Relaxed structures: FeCo3Ni8

Films of FeCo3Ni8 with (10-10) faces were cut to different thicknesses. Each has the bulk's composition, and bare surfaces. Indices refer to the conventional cell of the ordered crystal (P-31m). On the hexagonal axes of the simpler crystal in which Fe and Ni aren't told apart, (10-10) is of the type {11-20}. The in-plane lattice was held at the bulk's, and all atoms relaxed.

The (10-10) surface of FeCo3Ni8 (P-31m), 3.7 Å film, spin-polarized, relaxed in PBEsol:
12
Lattice="4.2496 0 0 0 8.0213 0 0 0 15.4696" pbc="T T F"
Ni 0 0 6.573
Ni 1.422 2.016 6.575
Co 0 4.011 6.621
Ni 2.827 6.005 6.575
Fe 2.125 0 7.735
Ni 3.548 1.998 7.735
Co 2.125 4.011 7.735
Ni 0.701 6.023 7.735
Co 0 4.011 8.848
Ni 0 0 8.896
Ni 1.422 2.016 8.894
Ni 2.827 6.005 8.894

The (10-10) surface of FeCo3Ni8 (P-31m), 7.4 Å film, spin-polarized, relaxed in PBEsol:
24
Lattice="4.2496 0 0 0 8.0213 0 0 0 19.1499" pbc="T T F"
Ni 0 0 6.57
Ni 1.414 2.014 6.581
Ni 2.836 6.007 6.581
Co 0 4.011 6.653
Fe 2.125 0 7.716
Ni 3.549 2.005 7.714
Co 2.125 4.011 7.691
Ni 0.7 6.016 7.714
Ni 0 0 8.961
Ni 1.422 2.012 8.964
Co 0 4.011 8.986
Ni 2.827 6.009 8.964
Ni 2.125 0 10.189
Ni 3.547 2.012 10.186
Co 2.125 4.011 10.164
Ni 0.702 6.009 10.186
Fe 0 0 11.434
Ni 1.424 2.005 11.436
Ni 2.825 6.016 11.436
Co 0 4.011 11.459
Co 2.125 4.011 12.497
Ni 2.125 0 12.58
Ni 3.539 2.014 12.569
Ni 0.711 6.007 12.569

The (10-10) surface of FeCo3Ni8 (P-31m), 11.0 Å film, spin-polarized, relaxed in PBEsol:
36
Lattice="4.2496 0 0 0 8.0213 0 0 0 22.8302" pbc="T T F"
Ni 0 0 6.566
Ni 1.409 2.02 6.583
Ni 2.841 6.001 6.583
Co 0 4.011 6.654
Fe 2.125 0 7.705
Ni 3.545 2.006 7.708
Co 2.125 4.011 7.711
Ni 0.704 6.015 7.708
Ni 0 0 8.957
Ni 1.418 2.009 8.972
Co 0 4.011 8.981
Ni 2.832 6.012 8.972
Ni 2.125 0 10.186
Ni 3.539 2.013 10.184
Co 2.125 4.011 10.181
Ni 0.71 6.008 10.184
Fe 0 0 11.415
Ni 1.428 2.014 11.415
Co 0 4.011 11.415
Ni 2.822 6.007 11.415
Ni 2.125 0 12.644
Ni 3.539 2.013 12.647
Co 2.125 4.011 12.65
Ni 0.71 6.008 12.647
Co 0 4.011 13.849
Ni 0 0 13.873
Ni 1.418 2.009 13.858
Ni 2.832 6.012 13.858
Fe 2.125 0 15.125
Ni 3.545 2.006 15.122
Co 2.125 4.011 15.119
Ni 0.704 6.015 15.122
Ni 1.409 2.02 16.247
Co 0 4.011 16.176
Ni 2.841 6.001 16.247
Ni 0 0 16.264
